TaW2N3 (P-6m2)

The starting structure is that of WN (P-6m2), with 1/3 of the W replaced by Ta in one ordered arrangement.

How was it computed?
The geometry is from PBEsol (VASP, 520 eV cutoff) under symmetry constraints. Values from the machine-learned potential SevenNet-l3i5 follow a separate relaxation.

Computing times, on virtual CPUs of a shared server
Method | k-points | One run
PBEsol (VASP) | 16×16×5 | not given
r2SCAN (GPAW) | 16×16×5 | 2.3 min on 8 CPUs
SevenNet-l3i5 | n/a | under 1 s on 1 CPU
One run is the wall time to compute the 6-atom cell from scratch, at fixed geometry with those k-points, plus any analysis of its bands, orbitals and charges, which differs between methods.

The density of states is a broadened average over interpolated bands, and can be 20% or more from the value at the Fermi level itself.

What does the calculation predict?
Method | Formation energy (eV/atom) | Bulk modulus (GPa) | Density of states within 0.4 eV of E_F (states/eV per atom)
PBEsol | −0.631 | n/a | 0.43
SevenNet-l3i5 | −0.443 | 360 | n/a

What is known of its stability?
At 0 K, SevenNet-l3i5 finds it unstable, with imaginary vibration in a supercell of 24 atoms (down to 82i cm⁻¹).

Where are the atoms?
The crystal is hexagonal (P-6m2). Its primitive cell in extended XYZ format, in Å:
6
Lattice="2.8778 0 0 -1.4389 2.4922 0 0 0 8.5999" pbc="T T T"
N 1.439 0.831 7.148
N 1.439 0.831 1.451
N 1.439 0.831 4.3
Ta 0 0 0
W 0 0 2.879
W 0 0 5.721